Crystal record: Pb4HgSTe4 (I4mm)

Pb4HgSTe4 was built from Pb4SnSTe4 (I4mm; itself made from PbTe by substitution) by replacing Sn by Hg.

How was it computed?
Our DFT code relaxed the cell in r2SCAN, with our DFT code's soft PAW datasets, plane waves to 500 eV, Gaussian smearing of 0.1 eV. A copy was also relaxed with PBEsol (our DFT code) and the machine-learned potential PET-OMat-S.

Computing times, on virtual CPUs of a shared Intel Xeon server
Method | k-points | One run
r2SCAN (our DFT code) | 7×7×7 | 2 min on 4 CPUs
r2SCAN (VASP) | 7×7×7 | not given
PBEsol (our DFT code) | 7×7×7 | 3 min on 4 CPUs
TM (VASP) | 7×7×7 | not given
r2SCAN+rVV10 (our DFT code) | 7×7×7 | 1.9 min on 2 CPUs
HSE06 (our DFT code) | 4×4×4 | 2.7 min on 4 CPUs
HISS (our DFT code) | 4×4×4 | 3 min on 4 CPUs
PET-OMat-S | n/a | under 1 s on 1 CPU
One run is the wall time to compute the 10-atom cell from scratch, at fixed geometry with those k-points, plus any analysis of its bands, orbitals and charges, which differs between methods.

A machine-learned potential finds that this structure, once disturbed, distorts and gains at least 31 meV per atom. The formation energy's elemental references include the S8 molecule. The density of states is a broadened average over interpolated bands, and can be 20% or more from the value at the Fermi level itself.

Where are the atoms?
The crystal is tetragonal (I4mm). Its primitive cell in extended XYZ format, in Å:
10
Lattice="0 -4.4677 0 -4.4677 0 0 2.2339 -2.2339 -16.2999" pbc="T T T"
S 0 -4.468 -13.193
Hg 0 -4.468 -9.673
Te 0 -4.468 -0.064
Te -2.234 -2.234 -3.351
Te 0 -4.468 -6.59
Te -2.234 -2.234 -9.891
Pb 0 -4.468 -3.262
Pb -2.234 -2.234 -6.514
Pb -2.234 -2.234 -13.024
Pb 0 -4.468 -15.938

What does the calculation predict?
Property | Method and value
Formation energy (eV/atom) | r2SCAN gives −0.394, PBEsol gives −0.285, PET-OMat-S gives −0.313
Volume per atom (Å³) | r2SCAN gives 32.54, PBEsol gives 30.78, PET-OMat-S gives 33.13
Density of states at E_F (states/eV per atom) | r2SCAN gives 0.32, PBEsol gives 0.35

It has no band gap in r2SCAN, and the states at the Fermi level are mainly Te p.

What is known of its stability?
At 0 K, PET-OMat-S finds it unstable, with imaginary vibration at the zone centre (down to 86i cm⁻¹).